Crystal record: SrScSn (P4/nmm)

The starting structure is a calculated one from the Alexandria database (agm003606592).

r2SCAN: meta-GGA DFT (our DFT code), gave the structure
HSE06: hybrid DFT (our DFT code), at the r2SCAN geometry
PBEsol: plane-wave DFT (our DFT code), relaxed for itself
PET-OMAD-S: machine-learned potential, relaxed for itself

Computing times, on virtual CPUs of a shared AMD EPYC server
Method | k-points | One run
r2SCAN (our DFT code) | 8×8×5 | 55 s on 1 CPU
r2SCAN (VASP) | 8×8×5 | not given
PBEsol (our DFT code) | 8×8×5 | 27 s on 1 CPU
MS1 (VASP) | 8×8×5 | not given
r2SCAN+SOC (our DFT code) | 8×8×5 | 1.9 min on 1 CPU
HSE06 (our DFT code) | 8×8×5 | 60 s on 8 CPUs
PET-OMAD-S | n/a | under 1 s on 1 CPU
One run is the wall time to compute the 6-atom cell from scratch, at fixed geometry with those k-points, plus any analysis of its bands, orbitals and charges, which differs between methods.

HSE06 tends to make a metal's bands too wide and its moments too large, so a GGA is often nearer to measurement. The density of states is a broadened average over interpolated bands, and can be 20% or more from the value at the Fermi level itself.

Tetragonal, P4/nmm (No. 129, origin choice 1), with a = 4.789 Å, c = 8.265 Å
Sc 2a (0, 0, 0)
Sr 2c (1/2, 0, 0.347)
Sn 2c (0, 1/2, 0.223)

At 0 K, PBEsol finds no imaginary vibration at the zone centre.

Property | r2SCAN | HSE06 | PBEsol | PET-OMAD-S
Formation energy (eV/atom) | −0.677 | n/a | −0.612 | −0.616
Volume per atom (Å³) | 31.60 | n/a | 30.48 | 30.01
Bulk modulus (GPa) | n/a | n/a | 41 | 41
Density of states at E_F (states/eV per atom) | 1.34 | 0.99 | 1.37 | n/a
Shear modulus (GPa) | n/a | n/a | 21 | 22
Debye temperature from elasticity (K) | n/a | n/a | 227 | 233
Highest phonon at Γ (cm⁻¹) | n/a | n/a | 210 | 205

It has no band gap in r2SCAN, and the states at the Fermi level are mainly Sc d. It has none in HSE06 either.